Relaxed structures: TiAuZn2

In TiAuZn2, a fraction x of the Au atoms was replaced by Ag. Every composition used one cell of 16 atoms with 4 of these sites, and the atoms and the lattice relaxed.

TiAuZn2 (P4/mmm), relaxed in PBEsol (VASP):
{"group": "P4/mmm", "cell": {"a": 3.902, "c": 4.004}, "sites": [["Au", "1c", 0.5, 0.5, 0], ["Ti", "1a", 0, 0, 0], ["Zn", "2e", 0, 0.5, 0.5]]}

Ti2AgAuZn4 (P4/mmm), relaxed in PBEsol (VASP):
{"group": "P4/mmm", "cell": {"a": 5.573, "c": 3.928}, "sites": [["Ag", "1c", 0.5, 0.5, 0], ["Au", "1a", 0, 0, 0], ["Ti", "2f", 0, 0.5, 0], ["Zn", "4k", 0.2508, 0.2508, 0.5]]}

TiAgZn2 (P4/mmm), relaxed in PBEsol (VASP):
{"group": "P4/mmm", "cell": {"a": 4.233, "c": 3.409}, "sites": [["Ag", "1c", 0.5, 0.5, 0], ["Ti", "1a", 0, 0, 0], ["Zn", "2e", 0, 0.5, 0.5]]}
